Relaxed structures: Sc2IrCu

In Sc2IrCu, a fraction x of the Cu atoms was replaced by Ag. Every composition used one cell of 12 atoms with 3 of these sites, and the atoms and the lattice relaxed.

Sc2IrCu (Immm), relaxed in r2SCAN (our DFT code):
{"group": "Immm", "cell": {"a": 4.559, "b": 4.563, "c": 6.431}, "sites": [["Cu", "2c", 0, 0, 0.5], ["Ir", "2a", 0, 0, 0], ["Sc", "4j", 0, 0.5, 0.25]]}

Sc2IrCu (Immm), relaxed in PBEsol (our DFT code):
{"group": "Immm", "cell": {"a": 4.524, "b": 4.528, "c": 6.383}, "sites": [["Cu", "2c", 0, 0, 0.5], ["Ir", "2a", 0, 0, 0], ["Sc", "4j", 0, 0.5, 0.25]]}

Sc2IrCu (Immm), relaxed in r2SCAN+SOC (our DFT code):
{"group": "Immm", "cell": {"a": 4.558, "b": 4.561, "c": 6.433}, "sites": [["Cu", "2c", 0, 0, 0.5], ["Ir", "2a", 0, 0, 0], ["Sc", "4j", 0, 0.5, 0.2501]]}

Sc2IrCu (Immm), relaxed in r2SCAN-L (VASP):
{"group": "Immm", "cell": {"a": 4.571, "b": 4.574, "c": 6.449}, "sites": [["Cu", "2c", 0, 0, 0.5], ["Ir", "2a", 0, 0, 0], ["Sc", "4j", 0, 0.5, 0.25]]}

Sc2IrCu (Immm), relaxed in HSE06 (our DFT code):
{"group": "Immm", "cell": {"a": 4.569, "b": 4.573, "c": 6.445}, "sites": [["Cu", "2c", 0, 0, 0.5], ["Ir", "2a", 0, 0, 0], ["Sc", "4j", 0, 0.5, 0.25]]}

Sc6Ir3Cu2Ag (Immm), relaxed in PBEsol (our DFT code):
{"group": "Immm", "cell": {"a": 4.562, "b": 6.441, "c": 13.674}, "sites": [["Ag", "2d", 0, 0.5, 0], ["Cu", "4j", 0, 0.5, 0.3342], ["Ir", "2a", 0, 0, 0], ["Ir", "4i", 0, 0, 0.3337], ["Sc", "4h", 0, 0.2573, 0.5], ["Sc", "8l", 0, 0.2465, 0.1697]]}

Sc6Ir3Cu2Ag (Immm), relaxed in r2SCAN+SOC (our DFT code):
{"group": "Immm", "cell": {"a": 4.596, "b": 6.492, "c": 13.777}, "sites": [["Ag", "2d", 0, 0.5, 0], ["Cu", "4j", 0, 0.5, 0.3344], ["Ir", "2a", 0, 0, 0], ["Ir", "4i", 0, 0, 0.3335], ["Sc", "4h", 0, 0.2572, 0.5], ["Sc", "8l", 0, 0.2465, 0.1696]]}

Sc6Ir3Cu2Ag (Immm), relaxed in r2SCAN-L (VASP):
{"group": "Immm", "cell": {"a": 4.611, "b": 6.51, "c": 13.819}, "sites": [["Ag", "2d", 0, 0.5, 0], ["Cu", "4j", 0, 0.5, 0.3346], ["Ir", "2a", 0, 0, 0], ["Ir", "4i", 0, 0, 0.3336], ["Sc", "4h", 0, 0.2575, 0.5], ["Sc", "8l", 0, 0.2464, 0.1698]]}

Sc6Ir3Cu2Ag (Immm), relaxed in HSE06 (our DFT code):
{"group": "Immm", "cell": {"a": 4.605, "b": 6.502, "c": 13.806}, "sites": [["Ag", "2d", 0, 0.5, 0], ["Cu", "4j", 0, 0.5, 0.3344], ["Ir", "2a", 0, 0, 0], ["Ir", "4i", 0, 0, 0.3334], ["Sc", "4h", 0, 0.2571, 0.5], ["Sc", "8l", 0, 0.2466, 0.1694]]}

Sc6Ir3CuAg2 (Immm), relaxed in PBEsol (our DFT code):
{"group": "Immm", "cell": {"a": 4.598, "b": 6.49, "c": 13.783}, "sites": [["Ag", "4i", 0, 0, 0.3325], ["Cu", "2a", 0, 0, 0], ["Ir", "2d", 0, 0.5, 0], ["Ir", "4j", 0, 0.5, 0.3334], ["Sc", "4h", 0, 0.2572, 0.5], ["Sc", "8l", 0, 0.2462, 0.1632]]}

Sc6Ir3CuAg2 (Immm), relaxed in HSE06 (our DFT code):
{"group": "Immm", "cell": {"a": 4.639, "b": 6.552, "c": 13.912}, "sites": [["Ag", "4i", 0, 0, 0.3324], ["Cu", "2a", 0, 0, 0], ["Ir", "2d", 0, 0.5, 0], ["Ir", "4j", 0, 0.5, 0.3336], ["Sc", "4h", 0, 0.2569, 0.5], ["Sc", "8l", 0, 0.2464, 0.1634]]}

Sc2IrAg (Immm), relaxed in r2SCAN (our DFT code):
{"group": "Immm", "cell": {"a": 4.669, "b": 4.673, "c": 6.584}, "sites": [["Ag", "2c", 0, 0, 0.5], ["Ir", "2a", 0, 0, 0], ["Sc", "4j", 0, 0.5, 0.2501]]}

Sc2IrAg (Immm), relaxed in PBEsol (our DFT code):
{"group": "Immm", "cell": {"a": 4.633, "b": 4.636, "c": 6.531}, "sites": [["Ag", "2c", 0, 0, 0.5], ["Ir", "2a", 0, 0, 0], ["Sc", "4j", 0, 0.5, 0.2501]]}

Sc2IrAg (Immm), relaxed in HSE06 (our DFT code):
{"group": "Immm", "cell": {"a": 4.675, "b": 4.676, "c": 6.59}, "sites": [["Ag", "2c", 0, 0, 0.5], ["Ir", "2a", 0, 0, 0], ["Sc", "4j", 0, 0.5, 0.25]]}
